Relaxed structures: Sr2NiMoO6

A uniaxial stress strained Sr2NiMoO6 along [100]. Positive strain is tensile. The atoms and the rest of the lattice relaxed, so that the only stress is the imposed one.

Sr2NiMoO6 (I4/m), +1% uniaxial strain along [100], spin-polarized, relaxed in r2SCAN (VASP):
{"group": "C2/m", "cell": {"a": 7.863, "b": 7.895, "c": 5.53, "beta": 134.68}, "sites": [["Mo", "2a", 0, 0, 0], ["Ni", "2b", 0, 0.5, 0], ["O", "4g", 0, 0.2427, 0], ["O", "4i", 0.211, 0, 0.9373], ["O", "4i", 0.2281, 0.5, 0.5163], ["Sr", "4h", 0, 0.2505, 0.5]]}

Sr2NiMoO6 (I4/m), +1% uniaxial strain along [100], spin-polarized, relaxed in PBEsol (VASP):
{"group": "C2/m", "cell": {"a": 7.802, "b": 7.851, "c": 5.486, "beta": 134.66}, "sites": [["Mo", "2a", 0, 0, 0], ["Ni", "2b", 0, 0.5, 0], ["O", "4g", 0, 0.2439, 0], ["O", "4i", 0.209, 0, 0.9306], ["O", "4i", 0.2236, 0.5, 0.5138], ["Sr", "4h", 0, 0.2505, 0.5]]}

Sr2NiMoO6 (I4/m), +2% uniaxial strain along [100], spin-polarized, relaxed in r2SCAN (VASP):
{"group": "C2/m", "cell": {"a": 7.895, "b": 7.867, "c": 5.521, "beta": 134.34}, "sites": [["Mo", "2a", 0, 0, 0], ["Ni", "2b", 0, 0.5, 0], ["O", "4g", 0, 0.2431, 0], ["O", "4i", 0.2114, 0, 0.9385], ["O", "4i", 0.2307, 0.5, 0.5175], ["Sr", "4h", 0, 0.2509, 0.5]]}

Sr2NiMoO6 (I4/m), +2% uniaxial strain along [100], spin-polarized, relaxed in PBEsol (VASP):
{"group": "C2/m", "cell": {"a": 7.832, "b": 7.823, "c": 5.476, "beta": 134.31}, "sites": [["Mo", "2a", 0, 0, 0], ["Ni", "2b", 0, 0.5, 0], ["O", "4g", 0, 0.2443, 0], ["O", "4i", 0.2093, 0, 0.9314], ["O", "4i", 0.2261, 0.5, 0.5151], ["Sr", "4h", 0, 0.251, 0.5]]}

Sr2NiMoO6 (I4/m), +3% uniaxial strain along [100], spin-polarized, relaxed in r2SCAN (VASP):
{"group": "C2/m", "cell": {"a": 7.928, "b": 7.84, "c": 5.513, "beta": 134.01}, "sites": [["Mo", "2a", 0, 0, 0], ["Ni", "2b", 0, 0.5, 0], ["O", "4g", 0, 0.2434, 0], ["O", "4i", 0.2115, 0, 0.9393], ["O", "4i", 0.2331, 0.5, 0.5188], ["Sr", "4h", 0, 0.2513, 0.5]]}

Sr2NiMoO6 (I4/m), +3% uniaxial strain along [100], spin-polarized, relaxed in PBEsol (VASP):
{"group": "C2/m", "cell": {"a": 7.863, "b": 7.797, "c": 5.466, "beta": 133.97}, "sites": [["Mo", "2a", 0, 0, 0], ["Ni", "2b", 0, 0.5, 0], ["O", "4g", 0, 0.2447, 0], ["O", "4i", 0.2094, 0, 0.932], ["O", "4i", 0.2285, 0.5, 0.5164], ["Sr", "4h", 0, 0.2515, 0.5]]}

Sr2NiMoO6 (I4/m), +3% uniaxial strain along [100], other dimensions held, spin-polarized, relaxed in r2SCAN (VASP):
{"group": "C2/m", "cell": {"a": 7.947, "b": 7.93, "c": 5.536, "beta": 134.15}, "sites": [["Mo", "2a", 0, 0, 0], ["Ni", "2b", 0, 0.5, 0], ["O", "4g", 0, 0.2422, 0], ["O", "4i", 0.2096, 0, 0.9364], ["O", "4i", 0.2315, 0.5, 0.5194], ["Sr", "4h", 0, 0.2511, 0.5]]}

Sr2NiMoO6 (I4/m), +3% uniaxial strain along [100], other dimensions held, spin-polarized, relaxed in PBEsol (VASP):
{"group": "C2/m", "cell": {"a": 7.888, "b": 7.882, "c": 5.495, "beta": 134.15}, "sites": [["Mo", "2a", 0, 0, 0], ["Ni", "2b", 0, 0.5, 0], ["O", "4g", 0, 0.2435, 0], ["O", "4i", 0.2079, 0, 0.9304], ["O", "4i", 0.2273, 0.5, 0.5169], ["Sr", "4h", 0, 0.2512, 0.5]]}
